Relaxed structures: AuZn

The amount of In in AuZn was varied, by putting it in place of one Au atom in cells of 32, 16 and 8 atoms. In each cell the atoms and the lattice relaxed.

In substituting for Au in AuZn (Pm-3m), 6.25% In, relaxed in r2SCAN (VASP):
{"group": "Fm-3m", "cell": {"a": 12.656}, "sites": [["Au", "4b", 0, 0, 0.5], ["Au", "8c", 0.25, 0.25, 0.25], ["Au", "24d", 0, 0.25, 0.25], ["Au", "24e", 0, 0, 0.244], ["In", "4a", 0, 0, 0], ["Zn", "32f", 0.1233, 0.1233, 0.3767], ["Zn", "32f", 0.13, 0.13, 0.13]]}

In substituting for Au in AuZn (Pm-3m), 6.25% In, relaxed in PBE (VASP):
{"group": "Fm-3m", "cell": {"a": 12.803}, "sites": [["Au", "4b", 0, 0, 0.5], ["Au", "8c", 0.25, 0.25, 0.25], ["Au", "24d", 0, 0.25, 0.25], ["Au", "24e", 0, 0, 0.2443], ["In", "4a", 0, 0, 0], ["Zn", "32f", 0.1233, 0.1233, 0.3767], ["Zn", "32f", 0.1301, 0.1301, 0.1301]]}

In substituting for Au in AuZn (Pm-3m), 12.5% In, relaxed in r2SCAN (VASP):
{"group": "R3", "cell": {"a": 8.981, "c": 11.03}, "sites": [["Au", "3a", 0, 0, 0.522], ["Au", "9b", 0.1588, 0.3422, 0.3306], ["Au", "9b", 0.1678, 0.3489, 0.8278], ["In", "3a", 0, 0, 0.0164], ["Zn", "3a", 0, 0, 0.2776], ["Zn", "3a", 0, 0, 0.7642], ["Zn", "9b", 0.157, 0.8209, 0.5763], ["Zn", "9b", 0.1674, 0.8113, 0.0816]]}

In substituting for Au in AuZn (Pm-3m), 12.5% In, relaxed in PBE (VASP):
{"group": "R3", "cell": {"a": 9.101, "c": 11.155}, "sites": [["Au", "3a", 0, 0, 0.5214], ["Au", "9b", 0.155, 0.342, 0.3296], ["Au", "9b", 0.1658, 0.3482, 0.827], ["In", "3a", 0, 0, 0.0159], ["Zn", "3a", 0, 0, 0.2772], ["Zn", "3a", 0, 0, 0.7626], ["Zn", "9b", 0.1535, 0.8184, 0.5753], ["Zn", "9b", 0.1646, 0.8082, 0.0811]]}

In substituting for Au in AuZn (Pm-3m), 25% In, relaxed in r2SCAN (VASP):
{"group": "R3", "cell": {"a": 9.07, "c": 5.549}, "sites": [["Au", "9b", 0.1563, 0.8009, 0.3527], ["In", "3a", 0, 0, 0.9499], ["Zn", "3a", 0, 0, 0.4431], ["Zn", "9b", 0.1519, 0.3542, 0.8592]]}

In substituting for Au in AuZn (Pm-3m), 25% In, relaxed in PBE (VASP):
{"group": "R3", "cell": {"a": 9.188, "c": 5.62}, "sites": [["Au", "9b", 0.1554, 0.8016, 0.3534], ["In", "3a", 0, 0, 0.948], ["Zn", "3a", 0, 0, 0.4424], ["Zn", "9b", 0.1521, 0.354, 0.8594]]}
